Relaxed structures: Ba2CaB2S6

In Ba2CaB2S6, a fraction x of the S atoms was replaced by Se. Every composition used one cell of 11 atoms with 6 of these sites, and the atoms and the lattice relaxed.

Ba2CaB2S6 (C2/m), relaxed in PBEsol (VASP):
{"group": "C2/m", "cell": {"a": 11.397, "b": 6.493, "c": 7.898, "beta": 119.21}, "sites": [["B", "4i", 0.0459, 0.5, 0.7473], ["Ba", "4i", 0.2088, 0, 0.7074], ["Ca", "2a", 0, 0, 0], ["S", "4i", 0.2262, 0.5, 0.8451], ["S", "8j", 0.0467, 0.2596, 0.3031]]}

Ba2CaB2Se2S4 (P-1), relaxed in PBEsol (VASP):
{"group": "P-1", "cell": {"a": 6.608, "b": 6.631, "c": 7.806, "alpha": 111.79, "beta": 90.94, "gamma": 119.53}, "sites": [["B", "2i", 0.349, 0.7812, 0.25], ["Ba", "2i", 0.2937, 0.5085, 0.7132], ["Ca", "1a", 0, 0, 0], ["S", "2i", 0.1988, 0.4931, 0.2882], ["S", "2i", 0.3962, 0.1345, 0.8527], ["Se", "2i", 0.2194, 0.0034, 0.3227]]}

Ba2CaB2Se2S4 (P-1), relaxed in r2SCAN (VASP):
{"group": "P-1", "cell": {"a": 6.735, "b": 6.735, "c": 7.984, "alpha": 66.86, "beta": 66.31, "gamma": 60.3}, "sites": [["B", "2i", 0.4329, 0.3492, 0.7519], ["Ba", "2i", 0.2204, 0.2931, 0.2873], ["Ca", "1a", 0, 0, 0], ["S", "2i", 0.2658, 0.6042, 0.8485], ["S", "2i", 0.2962, 0.2074, 0.7075], ["Se", "2i", 0.2185, 0.7892, 0.3089]]}

Ba2CaB2Se3S3 (P1), relaxed in PBEsol (VASP):
11
Lattice="5.8201 -3.3254 -0.0385 5.8215 3.3277 0.0702 -3.9421 0.1154 7.0543" pbc="T T T"
Se 2.54 -0.024 1.089
B 4.344 -0.083 1.815
S 5.223 -1.634 2.07
Ba 8.071 -0.037 2.067
Se 5.213 1.606 2.286
Se 2.536 -1.484 4.818
Ba -0.37 0.14 5.001
S 2.508 1.738 5.015
B 3.425 0.203 5.308
S 5.086 0.172 6.007
Ca 7.62 0.11 7.041

Ba2CaB2Se3S3 (P1), relaxed in r2SCAN (VASP):
11
Lattice="5.8967 -3.3445 -0.0115 5.9327 3.4073 0.0238 -4.0171 0.0174 7.14" pbc="T T T"
Se 2.592 -0.039 1.103
B 4.405 -0.074 1.811
S 5.281 -1.619 2.112
Ba 8.19 -0.024 2.084
Se 5.292 1.627 2.21
Se 2.543 -1.531 4.95
Ba -0.383 0.109 5.048
S 2.586 1.698 5.056
B 3.479 0.154 5.38
S 5.152 0.097 6.051
Ca 7.737 0.084 7.109

Ba2CaB2Se5S (P1), relaxed in PBEsol (VASP):
11
Lattice="5.9251 -3.3918 0.0639 5.9091 3.3635 0.0136 -3.9795 -0.0441 7.1295" pbc="T T T"
Se 2.597 -0.046 1.134
B 4.4 -0.003 1.845
Ba 8.241 0.009 2.166
Se 5.323 1.678 2.173
Se 5.321 -1.663 2.288
Se 2.566 1.589 4.935
S 2.522 -1.661 5.024
Ba -0.333 -0.07 5.095
B 3.414 -0.128 5.352
Se 5.221 -0.139 6.085
Ca 1.947 -3.364 7.132

Ba2CaB2Se5S (P1), relaxed in r2SCAN (VASP):
11
Lattice="6.0212 -3.4455 0.0399 5.9959 3.4013 0.0205 -4.0518 -0.0062 7.2281" pbc="T T T"
Se 2.65 -0.027 1.142
B 4.458 -0.002 1.843
Se 5.388 -1.669 2.244
Ba 8.359 0.008 2.187
Se 5.387 1.674 2.195
Se 2.594 1.608 5.042
S 2.584 -1.645 5.111
Ba -0.346 -0.046 5.148
B 3.468 -0.106 5.437
Se 5.284 -0.099 6.152
Ca 1.971 -3.399 7.21

Ba2CaB2Se6 (C2/m), relaxed in PBEsol (VASP):
{"group": "C2/m", "cell": {"a": 11.89, "b": 6.823, "c": 8.245, "beta": 119.0}, "sites": [["B", "4i", 0.0425, 0.5, 0.7457], ["Ba", "4i", 0.2078, 0, 0.7121], ["Ca", "2a", 0, 0, 0], ["Se", "4i", 0.2274, 0.5, 0.8453], ["Se", "8j", 0.053, 0.2545, 0.3081]]}

Ba2CaB2Se6 (C2/m), relaxed in r2SCAN (VASP):
{"group": "C2/m", "cell": {"a": 12.071, "b": 6.916, "c": 8.364, "beta": 119.13}, "sites": [["B", "4i", 0.0442, 0.5, 0.7488], ["Ba", "4i", 0.2075, 0, 0.7102], ["Ca", "2a", 0, 0, 0], ["Se", "4i", 0.2265, 0.5, 0.8459], ["Se", "8j", 0.0503, 0.2578, 0.3032]]}
